Relaxed structures: TiNbN2

In TiNbN2, every Nb atom was replaced by Mo or W. Each began in the structure of TiNbN2, and the atoms and the lattice relaxed within its symmetry.

TiNbN2 (I41/amd), relaxed in MS1 (VASP):
{"group": "I4_1/amd", "origin": 2, "cell": {"a": 4.333, "c": 8.648}, "sites": [["N", "8e", 0, 0.25, 0.1305], ["Nb", "4a", 0, 0.25, 0.875], ["Ti", "4b", 0, 0.25, 0.375]]}

TiMoN2 (I41/amd), unstable to distortion according to a learned potential, relaxed in PBEsol (our DFT code):
{"group": "I4_1/amd", "origin": 2, "cell": {"a": 4.254, "c": 8.46}, "sites": [["Mo", "4a", 0, 0.25, 0.875], ["N", "8e", 0, 0.25, 0.1291], ["Ti", "4b", 0, 0.25, 0.375]]}

TiMoN2 (I41/amd), unstable to distortion according to a learned potential, relaxed in MS1 (VASP):
{"group": "I4_1/amd", "origin": 2, "cell": {"a": 4.295, "c": 8.521}, "sites": [["Mo", "4a", 0, 0.25, 0.875], ["N", "8e", 0, 0.25, 0.1299], ["Ti", "4b", 0, 0.25, 0.375]]}

TiWN2 (I41/amd), unstable to distortion according to a learned potential, relaxed in r2SCAN (our DFT code):
{"group": "I4_1/amd", "origin": 2, "cell": {"a": 4.281, "c": 8.541}, "sites": [["N", "8e", 0, 0.25, 0.1277], ["Ti", "4b", 0, 0.25, 0.375], ["W", "4a", 0, 0.25, 0.875]]}

TiWN2 (I41/amd), unstable to distortion according to a learned potential, relaxed in PBEsol (our DFT code):
{"group": "I4_1/amd", "origin": 2, "cell": {"a": 4.254, "c": 8.498}, "sites": [["N", "8e", 0, 0.25, 0.1275], ["Ti", "4b", 0, 0.25, 0.375], ["W", "4a", 0, 0.25, 0.875]]}

TiWN2 (I41/amd), unstable to distortion according to a learned potential, relaxed in MS1 (VASP):
{"group": "I4_1/amd", "origin": 2, "cell": {"a": 4.287, "c": 8.55}, "sites": [["N", "8e", 0, 0.25, 0.1277], ["Ti", "4b", 0, 0.25, 0.375], ["W", "4a", 0, 0.25, 0.875]]}

TiMoN2 (I41/amd), held on the lattice of TiNbN2, relaxed in r2SCAN (our DFT code):
{"group": "I4_1/amd", "origin": 2, "cell": {"a": 4.332, "c": 8.644}, "sites": [["Mo", "4a", 0, 0.25, 0.875], ["N", "8e", 0, 0.25, 0.1297], ["Ti", "4b", 0, 0.25, 0.375]]}

TiMoN2 (I41/amd), held on the lattice of TiNbN2, relaxed in PBEsol (our DFT code):
{"group": "I4_1/amd", "origin": 2, "cell": {"a": 4.302, "c": 8.584}, "sites": [["Mo", "4a", 0, 0.25, 0.875], ["N", "8e", 0, 0.25, 0.1289], ["Ti", "4b", 0, 0.25, 0.375]]}

TiMoN2 (I41/amd), held on the lattice of TiNbN2, relaxed in MS1 (VASP):
{"group": "I4_1/amd", "origin": 2, "cell": {"a": 4.333, "c": 8.648}, "sites": [["Mo", "4a", 0, 0.25, 0.875], ["N", "8e", 0, 0.25, 0.1298], ["Ti", "4b", 0, 0.25, 0.375]]}
